Relaxed structures: Li2SiTeO6

In Li2SiTeO6, one Te atom in 7 was replaced by V, Nb or Ta. All runs used one cell of 70 atoms, in which the atoms and the lattice relaxed.

V substituting for Te in Li2SiTeO6 (R3), 1 in 7, spin-polarized, relaxed in HSE06:
{"group": "R3", "cell": {"a": 12.879, "c": 14.3}, "sites": [["Li", "3a", 0, 0, 0.2649], ["Li", "3a", 0, 0, 0.9854], ["Li", "9b", 0.0461, 0.2346, 0.9346], ["Li", "9b", 0.0471, 0.2364, 0.6717], ["Li", "9b", 0.1404, 0.7147, 0.2661], ["Li", "9b", 0.1433, 0.7146, 0.0053], ["O", "9b", 0.0023, 0.6853, 0.726], ["O", "9b", 0.0161, 0.3348, 0.204], ["O", "9b", 0.0287, 0.8937, 0.7285], ["O", "9b", 0.0317, 0.5547, 0.2043], ["O", "9b", 0.0463, 0.5843, 0.5359], ["O", "9b", 0.0502, 0.9213, 0.3941], ["O", "9b", 0.0625, 0.9015, 0.0581], ["O", "9b", 0.0645, 0.574, 0.8696], ["O", "9b", 0.1258, 0.3677, 0.0602], ["O", "9b", 0.1283, 0.0305, 0.5382], ["O", "9b", 0.135, 0.0644, 0.8718], ["O", "9b", 0.1447, 0.3974, 0.7254], ["O", "9b", 0.1579, 0.3814, 0.3952], ["O", "9b", 0.1592, 0.0496, 0.2022], ["Si", "3a", 0, 0, 0.4712], ["Si", "9b", 0.0477, 0.2382, 0.1361], ["Si", "9b", 0.1458, 0.7131, 0.4714], ["Te", "9b", 0.0486, 0.239, 0.4615], ["Te", "9b", 0.1429, 0.7145, 0.7922], ["V", "3a", 0, 0, 0.7822]]}

V substituting for Te in Li2SiTeO6 (R3), 1 in 7, spin-polarized, relaxed in PBEsol:
{"group": "R3", "cell": {"a": 12.948, "c": 14.2}, "sites": [["Li", "3a", 0, 0, 0.2664], ["Li", "3a", 0, 0, 0.9861], ["Li", "9b", 0.0452, 0.2344, 0.9337], ["Li", "9b", 0.0472, 0.2342, 0.6702], ["Li", "9b", 0.1408, 0.7152, 0.2677], ["Li", "9b", 0.1431, 0.7147, 0.0024], ["O", "9b", 0.0008, 0.6849, 0.7247], ["O", "9b", 0.0163, 0.3345, 0.2053], ["O", "9b", 0.0277, 0.8928, 0.729], ["O", "9b", 0.0316, 0.5549, 0.2059], ["O", "9b", 0.0461, 0.5844, 0.5377], ["O", "9b", 0.0488, 0.9211, 0.3929], ["O", "9b", 0.0631, 0.9029, 0.0566], ["O", "9b", 0.0647, 0.5738, 0.8709], ["O", "9b", 0.1265, 0.3667, 0.0586], ["O", "9b", 0.128, 0.0303, 0.5401], ["O", "9b", 0.1371, 0.0631, 0.8724], ["O", "9b", 0.1433, 0.3969, 0.7238], ["O", "9b", 0.1587, 0.3821, 0.3934], ["O", "9b", 0.1591, 0.0492, 0.2035], ["Si", "3a", 0, 0, 0.4721], ["Si", "9b", 0.0477, 0.2383, 0.1364], ["Si", "9b", 0.1464, 0.7131, 0.4725], ["Te", "9b", 0.0485, 0.2389, 0.4607], ["Te", "9b", 0.1428, 0.7147, 0.7912], ["V", "3a", 0, 0, 0.7875]]}

V substituting for Te in Li2SiTeO6 (R3), 1 in 7, spin-polarized, relaxed in r2SCAN:
{"group": "R3", "cell": {"a": 12.912, "c": 14.163}, "sites": [["Li", "3a", 0, 0, 0.2673], ["Li", "3a", 0, 0, 0.9855], ["Li", "9b", 0.0457, 0.2349, 0.9349], ["Li", "9b", 0.047, 0.2353, 0.6693], ["Li", "9b", 0.1408, 0.7151, 0.2684], ["Li", "9b", 0.1432, 0.7147, 0.0019], ["O", "9b", 0.0014, 0.6848, 0.7251], ["O", "9b", 0.0164, 0.3349, 0.205], ["O", "9b", 0.0284, 0.8928, 0.7288], ["O", "9b", 0.0321, 0.555, 0.2054], ["O", "9b", 0.0459, 0.5844, 0.5373], ["O", "9b", 0.0493, 0.921, 0.3931], ["O", "9b", 0.0627, 0.9025, 0.0571], ["O", "9b", 0.0647, 0.574, 0.8706], ["O", "9b", 0.1264, 0.3671, 0.0591], ["O", "9b", 0.1282, 0.0304, 0.5394], ["O", "9b", 0.1375, 0.0635, 0.8724], ["O", "9b", 0.1438, 0.3969, 0.7244], ["O", "9b", 0.1583, 0.3817, 0.3939], ["O", "9b", 0.1592, 0.0496, 0.2033], ["Si", "3a", 0, 0, 0.4721], ["Si", "9b", 0.0477, 0.2382, 0.1367], ["Si", "9b", 0.146, 0.7132, 0.4726], ["Te", "9b", 0.0484, 0.2388, 0.4606], ["Te", "9b", 0.1428, 0.7145, 0.7914], ["V", "3a", 0, 0, 0.7852]]}

Nb substituting for Te in Li2SiTeO6 (R3), 1 in 7, spin-polarized, relaxed in HSE06:
{"group": "R3", "cell": {"a": 12.96, "c": 14.303}, "sites": [["Li", "3a", 0, 0, 0.0023], ["Li", "3a", 0, 0, 0.266], ["Li", "9b", 0.048, 0.2377, 0.9323], ["Li", "9b", 0.0482, 0.2387, 0.673], ["Li", "9b", 0.1423, 0.7153, 0.2671], ["Li", "9b", 0.1453, 0.7156, 0.0056], ["Nb", "3a", 0, 0, 0.7885], ["O", "9b", 0.0014, 0.6793, 0.7269], ["O", "9b", 0.0161, 0.3353, 0.2033], ["O", "9b", 0.0264, 0.8831, 0.7257], ["O", "9b", 0.0353, 0.5567, 0.2033], ["O", "9b", 0.0434, 0.5855, 0.5359], ["O", "9b", 0.0509, 0.923, 0.3932], ["O", "9b", 0.0629, 0.9031, 0.0587], ["O", "9b", 0.0655, 0.5726, 0.8697], ["O", "9b", 0.1247, 0.3662, 0.0598], ["O", "9b", 0.1282, 0.0313, 0.5371], ["O", "9b", 0.1441, 0.069, 0.8706], ["O", "9b", 0.1466, 0.3982, 0.726], ["O", "9b", 0.1566, 0.3769, 0.3937], ["O", "9b", 0.1594, 0.05, 0.2028], ["Si", "3a", 0, 0, 0.4701], ["Si", "9b", 0.0465, 0.2378, 0.1364], ["Si", "9b", 0.1406, 0.714, 0.47], ["Te", "9b", 0.0473, 0.2376, 0.4608], ["Te", "9b", 0.1428, 0.7127, 0.7929]]}

Nb substituting for Te in Li2SiTeO6 (R3), 1 in 7, spin-polarized, relaxed in PBEsol:
{"group": "R3", "cell": {"a": 13.013, "c": 14.221}, "sites": [["Li", "3a", 0, 0, 0.2669], ["Li", "3a", 0, 0, 0.9961], ["Li", "9b", 0.0461, 0.2353, 0.9328], ["Li", "9b", 0.0486, 0.2379, 0.6707], ["Li", "9b", 0.1426, 0.7153, 0.2688], ["Li", "9b", 0.1456, 0.7162, 0.0027], ["Nb", "3a", 0, 0, 0.7874], ["O", "9b", 0.0125, 0.667, 0.3928], ["O", "9b", 0.016, 0.3351, 0.205], ["O", "9b", 0.0271, 0.883, 0.7246], ["O", "9b", 0.0345, 0.5567, 0.2049], ["O", "9b", 0.044, 0.5854, 0.5377], ["O", "9b", 0.0495, 0.9224, 0.3919], ["O", "9b", 0.0638, 0.9044, 0.0577], ["O", "9b", 0.0652, 0.5724, 0.8715], ["O", "9b", 0.1251, 0.3653, 0.0586], ["O", "9b", 0.1279, 0.031, 0.5388], ["O", "9b", 0.1429, 0.068, 0.872], ["O", "9b", 0.1451, 0.3977, 0.7248], ["O", "9b", 0.1576, 0.3788, 0.3926], ["O", "9b", 0.1595, 0.0497, 0.2046], ["Si", "3a", 0, 0, 0.4708], ["Si", "9b", 0.0466, 0.2379, 0.1371], ["Si", "9b", 0.1422, 0.7137, 0.4712], ["Te", "9b", 0.0475, 0.2378, 0.46], ["Te", "9b", 0.1428, 0.7129, 0.7924]]}

Nb substituting for Te in Li2SiTeO6 (R3), 1 in 7, spin-polarized, relaxed in r2SCAN:
{"group": "R3", "cell": {"a": 12.982, "c": 14.179}, "sites": [["Li", "3a", 0, 0, 0.2678], ["Li", "3a", 0, 0, 0.9966], ["Li", "9b", 0.0467, 0.236, 0.9338], ["Li", "9b", 0.0485, 0.2387, 0.6699], ["Li", "9b", 0.1426, 0.7153, 0.2693], ["Li", "9b", 0.1455, 0.7161, 0.0022], ["Nb", "3a", 0, 0, 0.7868], ["O", "9b", 0.0003, 0.6786, 0.7264], ["O", "9b", 0.0161, 0.3354, 0.2045], ["O", "9b", 0.0274, 0.8826, 0.7248], ["O", "9b", 0.035, 0.5568, 0.2044], ["O", "9b", 0.0434, 0.5854, 0.5373], ["O", "9b", 0.0499, 0.9224, 0.3923], ["O", "9b", 0.0633, 0.9041, 0.0581], ["O", "9b", 0.0654, 0.5725, 0.8711], ["O", "9b", 0.1251, 0.3658, 0.059], ["O", "9b", 0.1281, 0.0311, 0.5382], ["O", "9b", 0.1438, 0.0685, 0.8719], ["O", "9b", 0.1455, 0.3977, 0.7253], ["O", "9b", 0.1571, 0.3781, 0.3929], ["O", "9b", 0.1596, 0.05, 0.2042], ["Si", "3a", 0, 0, 0.4708], ["Si", "9b", 0.0465, 0.2379, 0.1373], ["Si", "9b", 0.1415, 0.7137, 0.4713], ["Te", "9b", 0.0474, 0.2377, 0.46], ["Te", "9b", 0.1428, 0.7127, 0.7924]]}

Ta substituting for Te in Li2SiTeO6 (R3), 1 in 7, spin-polarized, relaxed in HSE06:
{"group": "R3", "cell": {"a": 12.962, "c": 14.314}, "sites": [["Li", "3a", 0, 0, 0.0045], ["Li", "3a", 0, 0, 0.2661], ["Li", "9b", 0.0478, 0.238, 0.9324], ["Li", "9b", 0.0485, 0.2388, 0.6732], ["Li", "9b", 0.1425, 0.7152, 0.267], ["Li", "9b", 0.1453, 0.7156, 0.0057], ["O", "9b", 0.0015, 0.6793, 0.7269], ["O", "9b", 0.0162, 0.3354, 0.2032], ["O", "9b", 0.0267, 0.8831, 0.7256], ["O", "9b", 0.0355, 0.5569, 0.203], ["O", "9b", 0.0436, 0.5857, 0.5359], ["O", "9b", 0.051, 0.9231, 0.393], ["O", "9b", 0.0628, 0.9031, 0.0589], ["O", "9b", 0.0654, 0.5726, 0.8697], ["O", "9b", 0.1247, 0.3661, 0.0598], ["O", "9b", 0.1282, 0.0314, 0.5368], ["O", "9b", 0.1447, 0.0687, 0.8703], ["O", "9b", 0.1466, 0.3983, 0.7261], ["O", "9b", 0.1565, 0.3767, 0.3935], ["O", "9b", 0.1595, 0.0501, 0.2028], ["Si", "3a", 0, 0, 0.4698], ["Si", "9b", 0.0465, 0.2378, 0.1364], ["Si", "9b", 0.1406, 0.7142, 0.4697], ["Ta", "3a", 0, 0, 0.7898], ["Te", "9b", 0.0472, 0.2375, 0.4606], ["Te", "9b", 0.1427, 0.7127, 0.793]]}

Ta substituting for Te in Li2SiTeO6 (R3), 1 in 7, spin-polarized, relaxed in PBEsol:
{"group": "R3", "cell": {"a": 13.015, "c": 14.23}, "sites": [["Li", "3a", 0, 0, 0.0014], ["Li", "3a", 0, 0, 0.733], ["Li", "9b", 0.0484, 0.8095, 0.398], ["Li", "9b", 0.0493, 0.8121, 0.6639], ["Li", "9b", 0.1436, 0.4309, 0.7337], ["Li", "9b", 0.1444, 0.429, 0.9957], ["O", "9b", 0.0002, 0.6792, 0.274], ["O", "9b", 0.0018, 0.3495, 0.1285], ["O", "9b", 0.0311, 0.1279, 0.4615], ["O", "9b", 0.0319, 0.4585, 0.2747], ["O", "9b", 0.0453, 0.4909, 0.941], ["O", "9b", 0.0497, 0.1596, 0.7954], ["O", "9b", 0.0644, 0.4784, 0.6084], ["O", "9b", 0.0677, 0.1434, 0.1281], ["O", "9b", 0.1252, 0.7477, 0.7958], ["O", "9b", 0.1271, 0.0775, 0.6082], ["O", "9b", 0.1439, 0.1167, 0.2755], ["O", "9b", 0.1445, 0.7765, 0.1288], ["O", "9b", 0.1593, 0.0956, 0.9421], ["O", "9b", 0.1594, 0.7609, 0.4618], ["Si", "3a", 0, 0, 0.5294], ["Si", "9b", 0.0472, 0.8088, 0.1958], ["Si", "9b", 0.1421, 0.4287, 0.5296], ["Ta", "3a", 0, 0, 0.2111], ["Te", "9b", 0.0463, 0.8094, 0.8742], ["Te", "9b", 0.143, 0.4289, 0.2068]]}

Ta substituting for Te in Li2SiTeO6 (R3), 1 in 7, spin-polarized, relaxed in r2SCAN:
{"group": "R3", "cell": {"a": 12.982, "c": 14.186}, "sites": [["Li", "3a", 0, 0, 0.2679], ["Li", "3a", 0, 0, 0.9988], ["Li", "9b", 0.0466, 0.2365, 0.9339], ["Li", "9b", 0.0487, 0.2383, 0.6701], ["Li", "9b", 0.1428, 0.7151, 0.2693], ["Li", "9b", 0.1454, 0.7159, 0.0022], ["O", "9b", 0.0004, 0.6789, 0.7262], ["O", "9b", 0.0162, 0.3354, 0.2044], ["O", "9b", 0.0275, 0.8831, 0.7248], ["O", "9b", 0.0351, 0.5568, 0.2042], ["O", "9b", 0.0436, 0.5856, 0.5372], ["O", "9b", 0.05, 0.9225, 0.3921], ["O", "9b", 0.0632, 0.904, 0.0582], ["O", "9b", 0.0653, 0.5726, 0.871], ["O", "9b", 0.1252, 0.3657, 0.0589], ["O", "9b", 0.1281, 0.0311, 0.5381], ["O", "9b", 0.1441, 0.068, 0.8717], ["O", "9b", 0.1455, 0.3978, 0.7253], ["O", "9b", 0.157, 0.378, 0.3926], ["O", "9b", 0.1596, 0.05, 0.2042], ["Si", "3a", 0, 0, 0.4707], ["Si", "9b", 0.0466, 0.2379, 0.1373], ["Si", "9b", 0.1416, 0.7139, 0.4709], ["Ta", "3a", 0, 0, 0.7886], ["Te", "9b", 0.0474, 0.2377, 0.4599], ["Te", "9b", 0.1427, 0.7129, 0.7924]]}
